Relaxed structures: HfTiNi2Si2

In HfTiNi2Si2, a fraction x of the Si atoms was replaced by Ge. Every composition used one cell of 12 atoms with 4 of these sites, and the atoms and the lattice relaxed.

HfTiNi2Si2 (Cm), relaxed in HSE06 (VASP):
{"group": "Cm", "cell": {"a": 6.886, "b": 3.977, "c": 6.909, "beta": 109.41}, "sites": [["Hf", "2a", 0.25, 0, 0.7501], ["Ni", "2a", 0.1226, 0, 0.3679], ["Ni", "2a", 0.1285, 0.5, 0.8853], ["Si", "2a", 0.0026, 0, 0.0077], ["Si", "2a", 0.4968, 0, 0.4903], ["Ti", "2a", 0.2495, 0.5, 0.2486]]}

HfTiNi2Si2 (started in Cm), relaxed in PBEsol (VASP):
{"group": "R3m", "cell": {"a": 3.971, "c": 19.531}, "sites": [["Hf", "3a", 0, 0, 0.7502], ["Ni", "3a", 0, 0, 0.3716], ["Ni", "3a", 0, 0, 0.8773], ["Si", "3a", 0, 0, 0.5031], ["Si", "3a", 0, 0, 0.9976], ["Ti", "3a", 0, 0, 0.2502]]}

HfTiNi2Si2 (started in Cm), relaxed in r2SCAN (VASP):
{"group": "R3m", "cell": {"a": 3.989, "c": 19.608}, "sites": [["Hf", "3a", 0, 0, 0.75], ["Ni", "3a", 0, 0, 0.3716], ["Ni", "3a", 0, 0, 0.8773], ["Si", "3a", 0, 0, 0.503], ["Si", "3a", 0, 0, 0.9977], ["Ti", "3a", 0, 0, 0.2503]]}

Hf2Ti2Ni4Si3Ge (Cm), relaxed in PBEsol (VASP):
{"group": "Cm", "cell": {"a": 13.26, "b": 3.984, "c": 6.901, "beta": 99.99}, "sites": [["Ge", "2a", 0.0038, 0, 0.0007], ["Hf", "2a", 0.3736, 0.5, 0.6235], ["Hf", "2a", 0.3752, 0, 0.1261], ["Ni", "2a", 0.1835, 0.5, 0.5612], ["Ni", "2a", 0.1869, 0, 0.0623], ["Ni", "2a", 0.4404, 0, 0.8093], ["Ni", "2a", 0.4419, 0.5, 0.318], ["Si", "2a", 0.0033, 0.5, 0.5018], ["Si", "2a", 0.2456, 0.5, 0.2481], ["Si", "2a", 0.2457, 0, 0.749], ["Ti", "2a", 0.1249, 0, 0.3761], ["Ti", "2a", 0.1251, 0.5, 0.8739]]}

Hf2Ti2Ni4Si3Ge (Cm), relaxed in r2SCAN (VASP):
{"group": "Cm", "cell": {"a": 13.313, "b": 4.002, "c": 6.932, "beta": 100.0}, "sites": [["Ge", "2a", 0.4964, 0.5, 0.9994], ["Hf", "2a", 0.1246, 0.5, 0.8737], ["Hf", "2a", 0.1262, 0, 0.3765], ["Ni", "2a", 0.0581, 0, 0.6819], ["Ni", "2a", 0.0597, 0.5, 0.1909], ["Ni", "2a", 0.313, 0.5, 0.9377], ["Ni", "2a", 0.3166, 0, 0.4387], ["Si", "2a", 0.254, 0.5, 0.2508], ["Si", "2a", 0.2542, 0, 0.7519], ["Si", "2a", 0.4969, 0, 0.4983], ["Ti", "2a", 0.375, 0, 0.1263], ["Ti", "2a", 0.3752, 0.5, 0.6238]]}

HfTiNi2SiGe (Cm), relaxed in PBEsol (VASP):
{"group": "Cm", "cell": {"a": 13.293, "b": 3.996, "c": 6.924, "beta": 100.0}, "sites": [["Ge", "2a", 0.2542, 0, 0.7514], ["Ge", "2a", 0.4963, 0, 0.4992], ["Hf", "2a", 0.1246, 0, 0.3732], ["Hf", "2a", 0.1257, 0.5, 0.8769], ["Ni", "2a", 0.0569, 0, 0.6899], ["Ni", "2a", 0.0587, 0.5, 0.1824], ["Ni", "2a", 0.3137, 0, 0.4329], ["Ni", "2a", 0.3179, 0.5, 0.9442], ["Si", "2a", 0.2544, 0.5, 0.2513], ["Si", "2a", 0.4969, 0.5, 0.9985], ["Ti", "2a", 0.3748, 0.5, 0.625], ["Ti", "2a", 0.3759, 0, 0.1253]]}

HfTiNi2SiGe (Cm), relaxed in r2SCAN (VASP):
{"group": "Cm", "cell": {"a": 13.348, "b": 4.014, "c": 6.955, "beta": 100.0}, "sites": [["Ge", "2a", 0.2539, 0, 0.7513], ["Ge", "2a", 0.4965, 0, 0.4993], ["Hf", "2a", 0.1245, 0, 0.3729], ["Hf", "2a", 0.1255, 0.5, 0.877], ["Ni", "2a", 0.0568, 0, 0.6901], ["Ni", "2a", 0.0588, 0.5, 0.1822], ["Ni", "2a", 0.3136, 0, 0.4327], ["Ni", "2a", 0.318, 0.5, 0.9444], ["Si", "2a", 0.2542, 0.5, 0.2512], ["Si", "2a", 0.4971, 0.5, 0.9985], ["Ti", "2a", 0.375, 0.5, 0.6251], ["Ti", "2a", 0.3761, 0, 0.1253]]}

Hf2Ti2Ni4SiGe3 (Cm), relaxed in PBEsol (VASP):
{"group": "Cm", "cell": {"a": 13.334, "b": 4.009, "c": 6.946, "beta": 100.0}, "sites": [["Ge", "2a", 0.0034, 0, 0.0009], ["Ge", "2a", 0.0034, 0.5, 0.5014], ["Ge", "2a", 0.2459, 0.5, 0.2484], ["Hf", "2a", 0.3742, 0.5, 0.6253], ["Hf", "2a", 0.3747, 0, 0.1243], ["Ni", "2a", 0.1852, 0, 0.0565], ["Ni", "2a", 0.1858, 0.5, 0.5669], ["Ni", "2a", 0.439, 0, 0.813], ["Ni", "2a", 0.4424, 0.5, 0.3141], ["Si", "2a", 0.246, 0, 0.749], ["Ti", "2a", 0.1247, 0.5, 0.8738], ["Ti", "2a", 0.1254, 0, 0.3764]]}

Hf2Ti2Ni4SiGe3 (Cm), relaxed in r2SCAN (VASP):
{"group": "Cm", "cell": {"a": 13.389, "b": 4.028, "c": 6.978, "beta": 100.0}, "sites": [["Ge", "2a", 0.0032, 0, 0.0008], ["Ge", "2a", 0.0032, 0.5, 0.5013], ["Ge", "2a", 0.2462, 0.5, 0.2484], ["Hf", "2a", 0.3744, 0.5, 0.6255], ["Hf", "2a", 0.3749, 0, 0.1243], ["Ni", "2a", 0.1851, 0, 0.0562], ["Ni", "2a", 0.1858, 0.5, 0.5671], ["Ni", "2a", 0.4388, 0, 0.8129], ["Ni", "2a", 0.4424, 0.5, 0.3142], ["Si", "2a", 0.2462, 0, 0.7492], ["Ti", "2a", 0.1246, 0.5, 0.8736], ["Ti", "2a", 0.1253, 0, 0.3764]]}

HfTiNi2Ge2 (Cm), relaxed in HSE06 (VASP):
{"group": "Cm", "cell": {"a": 6.984, "b": 4.034, "c": 6.998, "beta": 109.43}, "sites": [["Ge", "2a", 0.0027, 0.5, 0.5081], ["Ge", "2a", 0.4977, 0.5, 0.9934], ["Hf", "2a", 0.2499, 0.5, 0.2497], ["Ni", "2a", 0.3721, 0, 0.1163], ["Ni", "2a", 0.3771, 0.5, 0.6312], ["Ti", "2a", 0.2505, 0, 0.7514]]}

HfTiNi2Ge2 (started in Cm), relaxed in PBEsol (VASP):
{"group": "R3m", "cell": {"a": 4.022, "c": 19.75}, "sites": [["Ge", "3a", 0, 0, 0.0021], ["Ge", "3a", 0, 0, 0.4974], ["Hf", "3a", 0, 0, 0.2499], ["Ni", "3a", 0, 0, 0.123], ["Ni", "3a", 0, 0, 0.6278], ["Ti", "3a", 0, 0, 0.7497]]}

HfTiNi2Ge2 (started in Cm), relaxed in r2SCAN (VASP):
{"group": "R3m", "cell": {"a": 4.041, "c": 19.835}, "sites": [["Ge", "3a", 0, 0, 0.5025], ["Ge", "3a", 0, 0, 0.998], ["Hf", "3a", 0, 0, 0.75], ["Ni", "3a", 0, 0, 0.3722], ["Ni", "3a", 0, 0, 0.8771], ["Ti", "3a", 0, 0, 0.2504]]}
